Relaxed structures: BaSr2ZnF8

One point defect at a time was put into BaSr2ZnF8: F vacancy (3-fold site); F vacancy (4-fold site); Sr vacancy. The perfect cell has 36 atoms. Its lattice was held, and the atoms relaxed.

BaSr2ZnF8 (P2/m), relaxed in r2SCAN:
{"group": "P2/m", "cell": {"a": 4.239, "b": 7.946, "c": 5.619, "beta": 96.57}, "sites": [["Ba", "1a", 0, 0, 0], ["F", "2m", 0.4722, 0, 0.7296], ["F", "2n", 0.4058, 0.5, 0.2164], ["F", "4o", 0.0497, 0.2869, 0.7593], ["Sr", "2l", 0.5, 0.269, 0.5], ["Zn", "1b", 0, 0.5, 0]]}

BaSr2ZnF8 (P2/m), relaxed in PBEsol:
{"group": "P2/m", "cell": {"a": 4.212, "b": 7.91, "c": 5.598, "beta": 96.32}, "sites": [["Ba", "1a", 0, 0, 0], ["F", "2m", 0.4752, 0, 0.7307], ["F", "2n", 0.4066, 0.5, 0.2183], ["F", "4o", 0.0484, 0.2847, 0.7585], ["Sr", "2l", 0.5, 0.268, 0.5], ["Zn", "1b", 0, 0.5, 0]]}

A neutral F vacancy (3-fold site) in BaSr2ZnF8 (P2/m), 36-atom cell, spin-polarized, relaxed in r2SCAN:
35
Lattice="4.8686 0 -5.5931 0 -7.9465 0 -7.8477 0 -5.5632" pbc="T T T"
F -3.269 -5.837 -9.614
F -3.269 -2.109 -9.614
F -0.897 0 -9.593
Sr -1.195 -5.868 -8.289
Sr -5.435 -5.835 -8.305
Sr -5.435 -2.112 -8.305
Sr -1.195 -2.079 -8.289
F 1.03 -5.648 -6.968
F 1.03 -2.298 -6.968
F -5.541 0 -7.013
F -1.444 0 -7.023
F -0.948 -3.973 -6.861
F -3.246 -5.661 -6.827
F -3.246 -2.285 -6.827
F -5.265 -3.973 -6.734
Zn 0.705 -3.973 -5.656
Zn -3.631 -3.973 -5.59
Ba 0.678 0 -5.581
Ba -3.614 0 -5.481
Zn 4.555 -3.973 -5.264
F 0.358 -5.535 -4.37
F -2.05 -3.973 -4.402
F 2.526 -3.973 -4.408
F 0.358 -2.411 -4.37
F -4.142 -5.571 -4.236
F -4.142 -2.375 -4.236
F -1.474 0 -4.096
F 2.66 0 -4.064
Sr -1.789 -5.813 -2.842
Sr -1.789 -2.134 -2.842
F 0.267 -6.057 -1.67
F 0.267 -1.89 -1.67
F -2.139 0 -1.551
F -1.505 -3.973 -1.291
Ba -0.004 0 -0.021

A neutral F vacancy (3-fold site) in BaSr2ZnF8 (P2/m), 36-atom cell, spin-polarized, relaxed in PBEsol:
35
Lattice="4.8265 0 -5.5656 0 -7.9105 0 -7.8092 0 -5.5613" pbc="T T T"
F -3.233 -5.8 -9.599
F -3.233 -2.11 -9.599
F -0.919 0 -9.568
Sr -1.198 -5.855 -8.253
Sr -5.409 -5.811 -8.292
Sr -5.409 -2.099 -8.292
Sr -1.198 -2.056 -8.253
F -5.512 0 -7.006
F -1.434 0 -6.99
F 0.998 -5.655 -6.947
F -0.953 -3.955 -6.854
F 0.998 -2.256 -6.947
F -3.251 -5.651 -6.818
F -3.251 -2.259 -6.818
F -5.262 -3.955 -6.723
Zn -3.631 -3.955 -5.57
Zn 0.692 -3.955 -5.633
Ba 0.669 0 -5.553
Ba -3.608 0 -5.473
Zn 4.517 -3.955 -5.273
F 0.348 -5.528 -4.352
F -2.05 -3.955 -4.378
F 2.484 -3.955 -4.376
F 0.348 -2.382 -4.352
F -4.129 -5.564 -4.229
F -4.129 -2.347 -4.229
F -1.491 0 -4.09
F 2.644 0 -4.05
Sr -1.783 -5.796 -2.832
Sr -1.783 -2.115 -2.832
F 0.264 -6.03 -1.662
F 0.264 -1.881 -1.662
F -2.109 0 -1.53
F -1.542 -3.955 -1.311
Ba 0.006 0 -0.024

A neutral F vacancy (4-fold site) in BaSr2ZnF8 (P2/m), 36-atom cell, spin-polarized, relaxed in r2SCAN:
35
Lattice="4.8686 0 -5.5931 0 -7.9465 0 -7.8477 0 -5.5632" pbc="T T T"
Ba -3.061 -7.806 -10.995
F -1.707 -4.152 -9.988
F -3.365 -2.072 -9.776
Sr -0.981 -5.897 -8.537
Sr -1.226 -2.175 -8.526
F -3.286 -6.598 -8.416
Sr -5.412 -2.187 -8.301
F 0.807 -2.232 -7.174
F -1.309 -0.028 -7.198
F 0.934 -5.668 -7.094
F -1.769 -4.21 -7.021
F -3.261 -2.044 -7.037
F -5.865 -0.051 -7.036
F 2.946 -3.839 -6.884
F -4.811 -4.176 -6.813
Ba -3.582 -7.771 -5.871
Zn 1.054 -3.937 -5.888
Zn -3.253 -3.719 -5.69
Zn 4.567 -3.769 -5.55
Ba 0.607 -0.029 -5.6
F -3.806 -5.542 -4.472
F -3.932 -2.251 -4.422
F 3.096 -4.305 -4.272
F -1.814 -3.834 -4.327
F -1.739 -7.866 -4.197
F -5.652 -0.02 -4.215
F 2.606 -0.03 -4.077
F 0.302 -6.006 -3.982
F 0.37 -1.852 -3.873
Sr -1.8 -5.766 -2.876
Sr -1.811 -1.96 -2.859
Sr 2.242 -5.916 -2.703
F -2.025 -7.859 -1.495
F 0.28 -2.329 -1.204
F 0.151 -5.483 -1.117

A neutral F vacancy (4-fold site) in BaSr2ZnF8 (P2/m), 36-atom cell, spin-polarized, relaxed in PBEsol:
35
Lattice="4.8265 0 -5.5656 0 -7.9105 0 -7.8092 0 -5.5613" pbc="T T T"
Ba -3.059 -7.779 -10.964
F -1.755 -4.141 -9.945
F -3.354 -2.049 -9.742
Sr -0.996 -5.876 -8.509
Sr -1.225 -2.158 -8.491
F -3.289 -6.558 -8.384
Sr -5.387 -2.153 -8.279
F 0.8 -2.174 -7.151
F -1.313 -0.02 -7.16
F 0.92 -5.716 -7.095
F -1.745 -4.174 -7.008
F -3.251 -2.022 -7.027
F -5.825 -0.036 -7.012
F 2.917 -3.836 -6.869
F -4.799 -4.139 -6.808
Ba -3.561 -7.754 -5.835
Zn 0.974 -3.936 -5.838
Zn -3.238 -3.708 -5.68
Ba 0.605 -0.029 -5.583
Zn 4.497 -3.743 -5.523
F -3.79 -5.536 -4.477
F -3.901 -2.231 -4.414
F 2.951 -4.206 -4.251
F -1.801 -3.834 -4.312
F -1.706 -7.845 -4.185
F -5.634 -0.025 -4.209
F 2.576 -0.014 -4.056
F 0.31 -5.939 -3.995
F 0.396 -1.935 -3.93
Sr -1.79 -5.755 -2.867
Sr -1.789 -1.965 -2.854
Sr 2.222 -5.88 -2.682
F -1.982 -7.842 -1.492
F 0.259 -2.286 -1.212
F 0.144 -5.478 -1.107

A neutral Sr vacancy in BaSr2ZnF8 (P2/m), 36-atom cell, spin-polarized, relaxed in r2SCAN:
{"group": "P2", "cell": {"a": 7.415, "b": 7.946, "c": 9.62, "beta": 95.71}, "sites": [["Ba", "1b", 0, 0.0014, 0.5], ["Ba", "2e", 0.3508, 0.9809, 0.1908], ["F", "2e", 0.0039, 0.991, 0.7647], ["F", "2e", 0.0161, 0.4911, 0.7269], ["F", "2e", 0.1548, 0.71, 0.1002], ["F", "2e", 0.1569, 0.6978, 0.5654], ["F", "2e", 0.1643, 0.274, 0.1081], ["F", "2e", 0.1675, 0.3224, 0.5526], ["F", "2e", 0.3201, 0.4833, 0.9678], ["F", "2e", 0.322, 0.5172, 0.3538], ["F", "2e", 0.3227, 0.0598, 0.4433], ["F", "2e", 0.3278, 0.9942, 0.9128], ["F", "2e", 0.4832, 0.2907, 0.7675], ["F", "2e", 0.4916, 0.6831, 0.8127], ["Sr", "1d", 0.5, 0.3162, 0.5], ["Sr", "2e", 0.1648, 0.2555, 0.8392], ["Sr", "2e", 0.1666, 0.726, 0.8399], ["Zn", "1b", 0, 0.5098, 0.5], ["Zn", "2e", 0.3291, 0.4934, 0.1635]]}

A neutral Sr vacancy in BaSr2ZnF8 (P2/m), 36-atom cell, spin-polarized, relaxed in PBEsol:
{"group": "P2", "cell": {"a": 7.367, "b": 7.91, "c": 9.587, "beta": 95.48}, "sites": [["Ba", "1b", 0, 0.9997, 0.5], ["Ba", "2e", 0.3492, 0.9823, 0.1887], ["F", "2e", 0.0047, 0.9916, 0.7634], ["F", "2e", 0.0156, 0.4904, 0.7287], ["F", "2e", 0.1542, 0.7134, 0.0998], ["F", "2e", 0.1556, 0.701, 0.5687], ["F", "2e", 0.1632, 0.27, 0.1057], ["F", "2e", 0.1676, 0.3181, 0.5566], ["F", "2e", 0.3185, 0.4846, 0.967], ["F", "2e", 0.3215, 0.5154, 0.3563], ["F", "2e", 0.3227, 0.0592, 0.4412], ["F", "2e", 0.3285, 0.9944, 0.9129], ["F", "2e", 0.4839, 0.2889, 0.7675], ["F", "2e", 0.4913, 0.6871, 0.8105], ["Sr", "1d", 0.5, 0.3145, 0.5], ["Sr", "2e", 0.1653, 0.2547, 0.8397], ["Sr", "2e", 0.167, 0.7272, 0.8394], ["Zn", "1b", 0, 0.5094, 0.5], ["Zn", "2e", 0.3287, 0.494, 0.1643]]}
